Relaxed structures: Cu2PdSn

One point defect at a time was put into Cu2PdSn: Pd-on-Cu antisite (site 2 of 2); Sn vacancy; Pd-on-Sn antisite. The perfect cell has 32 atoms. Its lattice was held, and the atoms relaxed.

Cu2PdSn (Pmn21), relaxed in r2SCAN:
{"group": "Pmn2_1", "cell": {"a": 4.405, "b": 4.849, "c": 5.506}, "sites": [["Cu", "2a", 0, 0.3331, 0.2523], ["Cu", "2a", 0, 0.8148, 0.9957], ["Pd", "2a", 0, 0.3374, 0.7503], ["Sn", "2a", 0, 0.8366, 0.5017]]}

A neutral Pd-on-Cu antisite (site 2 of 2) in Cu2PdSn (Pmn21), 32-atom cell, relaxed in r2SCAN:
32
Lattice="4.4053 4.8487 5.5059 -4.4053 4.8487 -5.5059 -4.4053 4.8487 5.5059" pbc="T T T"
Sn -2.22 3.22 -2.769
Cu -4.405 6.345 -2.731
Cu -2.198 5.66 -1.398
Cu -2.229 3.339 -0.004
Sn 0 6.421 0.006
Sn -4.405 6.49 -0.022
Cu -6.633 8.166 0.031
Cu -2.178 8.166 0.031
Pd 0 3.921 1.378
Pd -2.245 5.672 1.376
Cu -4.405 8.907 1.373
Cu 0 8.874 1.351
Pd -6.609 10.501 1.37
Pd -2.201 10.501 1.37
Sn -2.185 8.068 2.737
Sn -2.201 3.228 2.765
Sn 2.201 3.228 2.765
Cu 0 6.348 2.785
Cu -4.405 6.379 2.786
Cu -4.405 11.254 2.774
Pd -4.405 8.905 4.043
Cu -2.196 5.656 4.118
Cu 2.196 5.656 4.118
Pd 0 8.92 4.122
Cu -2.207 10.509 4.108
Pd 0 4.079 4.23
Sn -4.405 6.462 5.472
Sn 0 6.513 5.506
Cu -2.176 8.188 5.502
Cu 0 8.896 6.88
Pd -2.16 10.521 6.882
Pd 0 8.898 9.635

A neutral Pd-on-Cu antisite (site 2 of 2) in Cu2PdSn (Pmn21), 32-atom cell, relaxed in PBEsol:
32
Lattice="4.382 4.8291 5.4633 -4.382 4.8291 -5.4633 -4.382 4.8291 5.4633" pbc="T T T"
Sn -2.208 3.197 -2.747
Cu -4.382 6.322 -2.713
Cu -2.187 5.627 -1.387
Cu -2.216 3.327 -0.002
Sn 0 6.406 0.005
Sn -4.382 6.471 -0.022
Cu -6.597 8.136 0.031
Cu -2.167 8.136 0.031
Cu 0 8.851 1.343
Pd 0 3.92 1.368
Pd -2.231 5.647 1.363
Cu -4.382 8.879 1.363
Pd -6.573 10.456 1.358
Pd -2.191 10.456 1.358
Sn -2.19 3.206 2.743
Sn 2.19 3.206 2.743
Sn -2.174 8.026 2.717
Cu 0 6.319 2.763
Cu -4.382 6.352 2.762
Cu -4.382 11.205 2.753
Pd -4.382 8.87 4.016
Cu -2.185 5.623 4.087
Cu 2.185 5.623 4.087
Pd 0 8.886 4.09
Cu -2.195 10.456 4.076
Pd 0 4.063 4.193
Sn -4.382 6.445 5.43
Sn 0 6.494 5.463
Cu -2.166 8.157 5.462
Cu 0 8.869 6.827
Pd -2.151 10.476 6.827
Pd 0 8.865 9.56

A neutral Sn vacancy in Cu2PdSn (Pmn21), 32-atom cell, relaxed in r2SCAN:
31
Lattice="4.4053 4.8487 5.5059 -4.4053 4.8487 -5.5059 -4.4053 4.8487 5.5059" pbc="T T T"
Sn -2.203 3.255 -2.747
Cu -4.364 6.414 -2.744
Cu -2.203 5.731 -1.423
Cu -2.203 8.162 -0.06
Cu -2.203 3.33 0.028
Sn -4.378 6.483 -0.032
Sn -0.028 6.483 -0.032
Cu -6.608 8.214 0.025
Pd -2.203 10.457 1.344
Cu 0.093 4.035 1.437
Pd -2.203 5.599 1.398
Cu -4.415 8.897 1.369
Cu 0.01 8.897 1.369
Pd -6.608 10.545 1.38
Sn -2.203 3.181 2.745
Sn -2.203 8.043 2.733
Cu -4.43 6.348 2.78
Cu 0.025 6.348 2.78
Cu -4.446 11.262 2.762
Cu 2.203 5.537 4.027
Pd 0.017 4.045 4.128
Cu -2.203 5.637 4.108
Pd -4.406 8.903 4.139
Pd 0 8.903 4.139
Cu -2.203 10.465 4.104
Sn -4.4 6.492 5.51
Sn -0.005 6.492 5.51
Cu -2.203 8.195 5.647
Pd -2.203 10.552 6.842
Cu -0.093 8.884 6.943
Pd -0.017 8.894 9.634

A neutral Sn vacancy in Cu2PdSn (Pmn21), 32-atom cell, relaxed in PBEsol:
31
Lattice="4.382 4.8291 5.4633 -4.382 4.8291 -5.4633 -4.382 4.8291 5.4633" pbc="T T T"
Sn -2.191 3.233 -2.726
Cu -4.338 6.393 -2.723
Cu -2.191 5.712 -1.414
Cu -2.191 8.127 -0.061
Cu -2.191 3.32 0.026
Sn -4.358 6.462 -0.027
Sn -0.024 6.462 -0.027
Cu -6.573 8.183 0.028
Pd -2.191 10.413 1.336
Cu 0.093 4.018 1.426
Pd -2.191 5.574 1.384
Cu -4.393 8.873 1.36
Cu 0.011 8.873 1.36
Pd -6.573 10.506 1.367
Sn -2.191 3.161 2.725
Sn -2.191 8.002 2.714
Cu -4.426 11.223 2.74
Cu -4.403 6.319 2.757
Cu 0.021 6.319 2.757
Cu 2.191 5.502 3.996
Pd 0.017 4.026 4.095
Cu -2.191 5.603 4.08
Pd -4.383 8.873 4.105
Pd 0.001 8.873 4.105
Cu -2.191 10.416 4.072
Sn -4.38 6.471 5.463
Sn -0.002 6.471 5.463
Cu -2.191 8.16 5.604
Pd -2.191 10.505 6.793
Cu -0.093 8.847 6.889
Pd -0.017 8.855 9.559

A neutral Pd-on-Sn antisite in Cu2PdSn (Pmn21), 32-atom cell, relaxed in r2SCAN:
32
Lattice="4.4053 4.8487 5.5059 -4.4053 4.8487 -5.5059 -4.4053 4.8487 5.5059" pbc="T T T"
Sn -2.203 3.235 -2.745
Cu -4.36 6.421 -2.749
Cu -2.203 5.713 -1.436
Cu -2.203 8.165 -0.06
Sn 0 1.648 0.008
Cu -2.203 3.332 0.02
Sn -4.383 6.474 -0.033
Cu -6.608 8.161 0.037
Pd -6.608 10.47 1.337
Cu 0.066 4.041 1.439
Pd -2.203 5.604 1.384
Cu -4.401 8.885 1.372
Cu -0.004 8.885 1.372
Pd -2.203 10.484 1.361
Sn -2.203 3.199 2.749
Sn -2.203 8.059 2.727
Pd 2.203 3.181 2.754
Cu -4.417 6.364 2.774
Cu 0.012 6.364 2.774
Cu -4.451 11.27 2.757
Cu 2.203 5.541 4.04
Cu -2.203 5.665 4.107
Pd -4.401 8.9 4.135
Pd -0.004 8.9 4.135
Cu -2.203 10.49 4.102
Pd -0.035 4.073 4.162
Sn 0 6.497 5.514
Sn -4.428 11.323 5.473
Cu -2.203 8.189 5.61
Cu -0.066 8.89 6.945
Pd -2.203 10.545 6.855
Pd 0.035 8.922 9.668

A neutral Pd-on-Sn antisite in Cu2PdSn (Pmn21), 32-atom cell, relaxed in PBEsol:
32
Lattice="4.382 4.8291 5.4633 -4.382 4.8291 -5.4633 -4.382 4.8291 5.4633" pbc="T T T"
Sn -2.191 3.212 -2.725
Cu -4.337 6.397 -2.727
Cu -2.191 5.687 -1.423
Cu -2.191 8.133 -0.057
Sn -0.001 1.648 0.005
Cu -2.191 3.321 0.018
Sn -4.363 6.456 -0.028
Cu -6.573 8.134 0.038
Pd -6.573 10.433 1.331
Cu 0.064 4.028 1.425
Pd -2.191 5.579 1.37
Cu -4.378 8.861 1.362
Cu -0.004 8.861 1.362
Pd -2.191 10.44 1.352
Sn -2.191 3.179 2.728
Pd 2.191 3.166 2.731
Sn -2.191 8.017 2.708
Cu -4.427 11.226 2.736
Cu -4.391 6.336 2.753
Cu 0.009 6.336 2.753
Cu 2.191 5.511 4.012
Pd -0.03 4.054 4.126
Cu -2.191 5.628 4.078
Pd -4.379 8.869 4.101
Pd -0.003 8.869 4.101
Cu -2.191 10.439 4.072
Sn -4.401 11.285 5.435
Sn 0.001 6.477 5.468
Cu -2.191 8.156 5.563
Pd -2.191 10.493 6.806
Cu -0.064 8.857 6.888
Pd 0.03 8.883 9.589
